Relaxed structures: SiGe

Biaxial strain was applied to SiGe in the (100) plane. Positive strain is tensile. Indices refer to the conventional cell of the ordered crystal (Pmma). On the cubic axes of the simpler crystal in which Si and Ge aren't told apart, (100) is of the type {110}. The atoms and the rest of the lattice relaxed, so that the only stress is the imposed one.

SiGe (Pmma), -1.2% biaxial strain in the (100) plane, relaxed in PBEsol (GPAW):
{"group": "Pmma", "cell": {"a": 3.951, "b": 3.888, "c": 5.485}, "sites": [["Ge", "2f", 0.25, 0.5, 0.8705], ["Si", "2e", 0.25, 0, 0.6182]]}

SiGe (Pmma), +1.2% biaxial strain in the (100) plane, relaxed in PBEsol (GPAW):
{"group": "Pmma", "cell": {"a": 3.904, "b": 3.982, "c": 5.618}, "sites": [["Ge", "2f", 0.25, 0.5, 0.8681], ["Si", "2e", 0.25, 0, 0.6205]]}

SiGe (Pmma), +2.4% biaxial strain in the (100) plane, relaxed in PBEsol (GPAW):
{"group": "Pmma", "cell": {"a": 3.886, "b": 4.03, "c": 5.685}, "sites": [["Ge", "2f", 0.25, 0.5, 0.8672], ["Si", "2e", 0.25, 0, 0.6214]]}

SiGe (Pmma), +2.4% biaxial strain in the (100) plane, other dimensions held, relaxed in PBEsol (GPAW):
{"group": "Pmma", "cell": {"a": 3.926, "b": 4.03, "c": 5.685}, "sites": [["Ge", "2f", 0.25, 0.5, 0.8678], ["Si", "2e", 0.25, 0, 0.6208]]}
